Computed properties of La4CdNiO4 (Cmmm)

This crystal was derived from La2ZnO2 (I4/mmm) by replacing Zn by Cd, then replacing 50% of the Cd by Ni in an ordered pattern.

Our DFT code relaxed the cell in r2SCAN, with our DFT code's soft PAW datasets, plane waves to 500 eV, Gaussian smearing of 0.1 eV. A copy was also relaxed with the hybrid HSE06 (our DFT code) and PBEsol (our DFT code).

Computing times, on virtual CPUs of a shared AMD EPYC server
Method | k-points | One run
r2SCAN (our DFT code) | 6×5×6 | 65 s on 1 CPU
PBEsol (our DFT code) | 6×5×6 | 50 s on 1 CPU
r2SCAN+rVV10 (our DFT code) | 6×5×6 | 46 s on 1 CPU
HSE06 (our DFT code) | 6×5×6 | 64 s on 6 CPUs
PBEsol+DMFT (w2dynamics) | 6×6×6 | not given
One run is the wall time to compute the 10-atom cell from scratch, at fixed geometry with those k-points, plus any analysis of its bands, orbitals and charges, which differs between methods. DMFT's k-points and times are for primitive cells, which can have fewer atoms, and one run covers its bands and all the iterations of its loop.

A machine-learned potential finds that this structure, once disturbed, distorts and gains at least 10 meV per atom. The properties listed below are for a state with no moment on Ni. HSE06 tends to make a metal's bands too wide and its moments too large, so a GGA is often nearer to measurement. The density of states is a broadened average over interpolated bands, and can be 20% or more from the value at the Fermi level itself.

The crystal is orthorhombic (Cmmm). Its primitive cell in extended XYZ format, in Å:
10
Lattice="4.1062 4.1062 0 4.0965 -4.0965 0 2.0531 2.0531 -6.4741" pbc="T T T"
O 2.061 -0.008 -3.237
O 6.142 0.018 -3.237
O 4.114 2.045 -3.237
O 4.088 -2.035 -3.237
Ni 0 0 0
Cd 4.101 0.005 0
La 2.053 2.053 -2.046
La 6.154 2.058 -2.017
La 4.101 0.005 -4.457
La 4.106 4.106 -4.428

Property | Method and value
Formation energy (eV/atom) | r2SCAN gives −2.407, HSE06 gives −2.321, PBEsol gives −2.243
Volume per atom (Å³) | r2SCAN gives 21.78, HSE06 gives 21.89, PBEsol gives 21.00
Bulk modulus (GPa) | HSE06 gives 59, PBEsol gives 60
Density of states within 0.4 eV of E_F (states/eV per atom) | r2SCAN gives 0.47, HSE06 gives 0.31, PBEsol gives 0.56
Shear modulus (GPa) | HSE06 gives 16, PBEsol gives 16

It has no band gap in r2SCAN. It has none in HSE06 either. VdW-DF2 in the program VASP disagrees on the volume per atom, giving 23.45 Å³. Dynamical mean-field theory (PBEsol+DMFT in w2dynamics; U = 8.9 eV and J = 0.93 eV on Ni d; a static U of 8 eV on O p; no 4f states) describes the paramagnet at 600 K. Such results depend on U and J, and some true Mott insulators stay metals. The paramagnet is a metal whose carriers scatter off the localised d electrons of Ni, so no mass enhancement is given. It has unscreened d moments of up to 1.0 μB.

At 0 K, r2SCAN finds it unstable, with imaginary vibration at the zone centre (down to 47i cm⁻¹).